Computed properties of W3TaSe6Te2 (P-6m2)

W3TaSe6Te2 was built from W3MoSe6Te2 (P-6m2; itself made from WSe2 by substitution) by replacing Mo by Ta.

rev-vdW-DF2: plane-wave DFT (VASP), gave the structure

Computing times, on virtual CPUs of a shared server
Method | k-points | One run
rev-vdW-DF2 (VASP) | 11×11×1 | not given
r2SCAN (GPAW) | 11×11×1 | 4.5 min on 4 CPUs
One run is the wall time to compute the 12-atom cell from scratch, at fixed geometry with those k-points, plus any analysis of its bands, orbitals and charges, which differs between methods.

The density of states is a broadened average over interpolated bands, and can be 20% or more from the value at the Fermi level itself.

Hexagonal, P-6m2 (No. 187), with a = 3.398 Å, c = 26.414 Å
Se 2i (2/3, 1/3, 0.4357), 2h (1/3, 2/3, 0.1802), 2i (2/3, 1/3, 0.0625)
Ta 1d (1/3, 2/3, 1/2)
Te 2h (1/3, 2/3, 0.3138)
W 2i (2/3, 1/3, 0.2420), 1c (1/3, 2/3, 0)

Method | Formation energy (eV/atom) | Volume per atom (Å³) | Density of states within 0.4 eV of E_F (states/eV per atom)
rev-vdW-DF2 | −0.474 | 22.01 | 0.23

It has no band gap in rev-vdW-DF2, and the states at the Fermi level are mainly Ta d and Se p.